Magnetic moments of CoPd4Ga (Pnma)

The starting structure is that of Pd5Al (Pnma), with the Pd on one of its sites replaced by Co, and Al replaced by Ga.

VASP relaxed the atoms and the lattice in PBE, with PBE PAW potentials (Co, Ga_d, Pd), a 520 eV cutoff, Gaussian smearing of 0.1 eV and 3×7×3 k-points along the computed cell's own vectors. The spins are collinear and spin–orbit coupling is left out, so no moment has an orbital part. An atom's moment is the part within a sphere round it, so the atoms' moments needn't add up to the cell's. In a test, such moments on V to Ni lay typically 0.2 to 0.4 μB from measured ordered moments. In a test, a search of spin orders like the one below ended with antiparallel spins for three in four known antiferromagnets, and with parallel ones for seven in eight ferromagnets.

Computing times, on virtual CPUs of a shared Intel Xeon server
Method | k-points | Work | Runs | Total CPU time
PBE (VASP) | 3×7×3 | 1 cell of 24 atoms, relaxed | 8 | 6.9 h
A total includes any relaxation, mostly from another method's geometry, and further runs for band edges, spin states, other properties or references, whose cells and meshes can differ.

The PBE formation energy is against the pure elements, each relaxed by the same method, and has no fitted corrections. In a test on known compounds, such values lay typically 0.05 eV per atom from measured enthalpies, and over 0.18 in one case of ten. It doesn't show whether the crystal is stable against other compounds.

The crystal is orthorhombic (Pnma). Its 24-atom cell in JSON:
{"lattice_angstrom": [[11.112, 0.0, 0.0], [0.0, 3.9183, 0.0], [0.0, 0.0, 8.0756]], "species": ["Co", "Co", "Co", "Co", "Ga", "Ga", "Ga", "Ga", "Pd", "Pd", "Pd", "Pd", "Pd", "Pd", "Pd", "Pd", "Pd", "Pd", "Pd", "Pd", "Pd", "Pd", "Pd", "Pd"], "fractional": [[0.3061, 0.25, 0.5666], [0.6939, 0.75, 0.4334], [0.8061, 0.25, 0.9334], [0.1939, 0.75, 0.0666], [0.9186, 0.75, 0.1045], [0.5814, 0.25, 0.6045], [0.0814, 0.25, 0.8955], [0.4186, 0.75, 0.3955], [0.0561, 0.25, 0.21], [0.1949, 0.75, 0.739], [0.8051, 0.25, 0.261], [0.4439, 0.75, 0.71], [0.066, 0.25, 0.5775], [0.566, 0.25, 0.9225], [0.6949, 0.75, 0.761], [0.1845, 0.75, 0.3997], [0.434, 0.75, 0.0775], [0.5561, 0.25, 0.29], [0.9439, 0.75, 0.79], [0.3051, 0.25, 0.239], [0.8155, 0.25, 0.6003], [0.934, 0.75, 0.4225], [0.3155, 0.25, 0.8997], [0.6845, 0.75, 0.1003]]}

Spin moments in μB, in the same order of atoms:
PBE: 1.87 −1.87 −1.87 1.87 0.02 0.02 −0.02 −0.02 0.04 0.11 −0.11 0.04 0.08 −0.08 −0.11 0.13 0.08 −0.04 −0.04 0.11 −0.13 −0.08 0.13 −0.13

Property | Method and value
Net spin moment of the 24-atom cell | PBE gives 0.00 μB
Formation energy | PBE gives −0.205 eV/atom
Volume | PBE gives 14.65 Å³ per atom

In PBE the state given has antiparallel spins that cancel, and no gap or one of under 0.1 eV. Its spins started with sizes of 2.5 μB on Co. The crystal was first relaxed from a start with parallel spins, and two other patterns of signs were then tried at that geometry. The lower lay 12 meV per atom of Co below the first state, so it was relaxed in its turn and is the one given. The first had parallel spins, with a net moment of 9.21 μB for this cell. An order that wasn't tried may lie lower. The relaxation kept the symmetry of the atoms and their starting spins. Any distortions of under 0.02 Å were then averaged out.